Relaxed structures: InGaAlN3

In InGaAlN3, one In atom in 6 (site 2 of 2) was replaced by Cd or Pb. All runs used one cell of 36 atoms, in which the atoms and the lattice relaxed.

InGaAlN3 (Cm), relaxed in PBE (VASP):
{"group": "Cm", "cell": {"a": 12.238, "b": 3.288, "c": 7.806, "beta": 104.85}, "sites": [["Al", "2a", 0.117, 0, 0.2216], ["Al", "2a", 0.2162, 0.5, 0.9414], ["Ga", "2a", 0.0621, 0, 0.6086], ["Ga", "2a", 0.2727, 0.5, 0.5577], ["In", "2a", 0.389, 0, 0.2795], ["In", "2a", 0.4446, 0, 0.8834], ["N", "2a", 0.0338, 0.5, 0.1644], ["N", "2a", 0.0816, 0.5, 0.755], ["N", "2a", 0.1813, 0, 0.4734], ["N", "2a", 0.2253, 0, 0.0795], ["N", "2a", 0.3302, 0.5, 0.8166], ["N", "2a", 0.4061, 0.5, 0.4589]]}

Cd substituting for In (site 2 of 2) in InGaAlN3 (Cm), 1 in 6, spin-polarized, relaxed in PBE (VASP):
36
Lattice="-2.0167 0 7.5774 -6.1441 -4.8968 -0.0071 6.1441 -4.8968 0.0071" pbc="T T T"
N 2.531 -6.529 0.551
N -3.521 -4.884 0.602
N 2.623 -3.278 0.609
N 0.072 -8.17 1.25
N 0.072 -4.888 1.25
N 0.157 -1.632 1.215
Al 0.992 -6.529 1.671
Al -5.142 -4.903 1.671
Al 1.002 -3.259 1.678
Cd -1.927 -1.632 2.033
In -1.926 -8.198 2.098
In -1.926 -4.86 2.098
N -2.08 -6.529 3.466
N 4.057 -4.881 3.548
N -2.087 -3.281 3.541
N 1.26 -6.529 3.587
N -4.867 -4.895 3.582
N 1.277 -3.266 3.589
Ga -3.915 -6.529 4.229
Ga 2.22 -4.906 4.247
Ga -3.924 -3.255 4.24
Ga -0.468 -6.529 4.61
Ga -6.597 -4.909 4.609
Ga -0.453 -3.252 4.616
N -0.526 -8.166 5.717
N -0.526 -4.892 5.717
N -0.509 -1.632 5.733
N -3.735 -6.529 6.184
N 2.401 -4.902 6.196
N -3.743 -3.259 6.189
In -2.459 -8.167 6.7
In -2.459 -4.891 6.7
In -2.455 -1.632 6.715
Al -5.384 -6.529 7.14
Al 0.753 -4.912 7.134
Al -5.391 -3.249 7.127

Pb substituting for In (site 2 of 2) in InGaAlN3 (Cm), 1 in 6, spin-polarized, relaxed in PBE (VASP):
36
Lattice="-2.019 0 7.5639 -6.172 -4.9403 -0.0127 6.172 -4.9403 0.0127" pbc="T T T"
N 2.464 -6.587 0.511
N -3.525 -4.919 0.595
N 2.647 -3.315 0.607
N 0.245 -1.647 1.189
N 0.066 -8.251 1.252
N 0.066 -4.923 1.252
Al 0.944 -6.587 1.67
Al -5.134 -4.921 1.664
Al 1.038 -3.313 1.677
In -1.934 -8.241 2.118
In -1.934 -4.933 2.118
Pb -1.924 -1.647 2.07
N -2.088 -6.587 3.465
N -2.096 -3.33 3.537
N 1.272 -6.587 3.578
N -4.885 -4.938 3.575
N 4.076 -4.904 3.55
N 1.287 -3.295 3.588
Ga -3.925 -6.587 4.217
Ga 2.219 -4.944 4.246
Ga -3.953 -3.29 4.234
Ga -0.475 -6.587 4.603
Ga -6.617 -4.941 4.603
Ga -0.445 -3.293 4.616
N -0.525 -8.24 5.703
N -0.525 -4.934 5.703
N -0.497 -1.647 5.715
N -3.743 -6.587 6.179
N 2.422 -4.953 6.199
N -3.75 -3.28 6.186
In -2.47 -8.24 6.682
In -2.47 -4.935 6.682
In -2.445 -1.647 6.666
Al -5.402 -6.587 7.128
Al 0.752 -4.943 7.106
Al -5.42 -3.29 7.094
